Orthorhombic Cs2CrMnF10 from first principles

The starting structure is that of RbCrF5 (Pmc21), with the Cr on one of its sites replaced by Mn, and Rb replaced by Cs.

Method
VASP relaxed the atoms and the lattice in PBE+U, with PBE PAW potentials (F, Cr_pv, Mn_pv, Cs_sv), a 520 eV cutoff, Gaussian smearing of 0.05 eV, U = 3.7 eV on Cr d, U = 3.9 eV on Mn d and 4×3×2 k-points along the computed cell's own vectors. r2SCAN was run once at that geometry, with no U, from the same starting spins. Its potential for Cr has the 3p shell in the core. The spins are collinear and spin–orbit coupling is left out, so no moment has an orbital part. An atom's moment is the part within a sphere round it, so the atoms' moments needn't add up to the cell's. In a test, such moments on V to Ni lay typically 0.2 to 0.4 μB from measured ordered moments. In a test, a search of spin orders like the one below ended with antiparallel spins for three in four known antiferromagnets, and with parallel ones for seven in eight ferromagnets.

Computing times, on virtual CPUs of a shared server
Method | k-points | Work | Runs | Total CPU time
PBE+U (VASP) | 4×3×2 | 1 cell of 28 atoms, relaxed | 7 | 7.9 h
r2SCAN (VASP) | 4×3×2 | 1 cell of 28 atoms, fixed geometry | 1 | 2.3 h
A total includes any relaxation, mostly from another method's geometry, and further runs for band edges, spin states, other properties or references, whose cells and meshes can differ.

The PBE+U formation energy is against the pure elements, each relaxed by the same method but with no U on Cr or Mn. It includes the fitted corrections of Wang et al. (2021) that the Materials Project uses: −0.462 eV for each F, −1.999 eV for each Cr and −1.668 eV for each Mn. In a test on known compounds, such values lay typically 0.05 eV per atom from measured enthalpies, and over 0.18 in one case of ten. It doesn't show whether the crystal is stable against other compounds.

Results
Property | Method and value
Net spin moment of the 28-atom cell | PBE+U gives 0.00 μB, r2SCAN gives 0.00 μB
Formation energy | PBE+U gives −2.852 eV/atom
Volume | PBE+U gives 18.50 Å³ per atom

In PBE+U the state given has antiparallel spins that cancel, and a gap at the computed k-points. Its spins started with sizes of 4 μB on Cr and 5 μB on Mn. The crystal was first relaxed from a start with parallel spins, and two other patterns of signs were then tried at that geometry. The lower lay 2 meV per atom of Cr or Mn below the first state, so it was relaxed in its turn and is the one given. The first had parallel spins, with a net moment of 10.00 μB for this cell. So small a difference leaves the true order open. The relaxation kept the symmetry of the atoms and their starting spins. Any distortions of under 0.02 Å were then averaged out.

Structure
The crystal is orthorhombic (Pmc21). Its 28-atom cell in POSCAR format:
Cs2CrMnF10
1.0
5.6116 0 0
0 8.1345 0
0 0 11.3483
F Cr Mn Cs
20 2 2 4
Direct
0.2705 0.5326 0.9121
0.7431 0.7029 0.2526
0.2286 0.0297 0.2262
0.7431 0.2971 0.7526
0.5 0.2606 0.9535
0.7714 0.9703 0.7262
0.5 0.5634 0.7175
0.2286 0.9703 0.7262
0 0.8174 0.088
0.7714 0.0297 0.2262
0.5 0.4366 0.2175
0.7295 0.4674 0.4121
0.2569 0.7029 0.2526
0 0.8785 0.4018
0 0.1826 0.588
0.2569 0.2971 0.7526
0 0.1215 0.9018
0.2705 0.4674 0.4121
0.5 0.7394 0.4535
0.7295 0.5326 0.9121
0 0.8743 0.2429
0 0.1257 0.7429
0.5 0.5834 0.3389
0.5 0.4166 0.8389
0.5 0.8849 0.969
0.5 0.1151 0.469
0 0.3641 0.1182
0 0.6359 0.6182

Spin moments in μB, in the same order of atoms:
PBE+U: −0.01 0.00 0.00 0.00 0.02 0.00 0.01 0.00 −0.02 0.00 −0.01 0.01 0.00 −0.02 0.02 0.00 0.02 0.01 −0.02 −0.01 2.02 −2.02 −2.95 2.95 0.00 0.00 0.00 0.00
r2SCAN: 0.02 0.00 0.01 0.00 0.04 −0.01 0.04 −0.01 −0.02 0.01 −0.04 −0.02 0.00 −0.02 0.02 0.00 0.02 −0.02 −0.04 0.02 1.96 −1.96 −2.80 2.80 0.00 0.00 0.00 0.00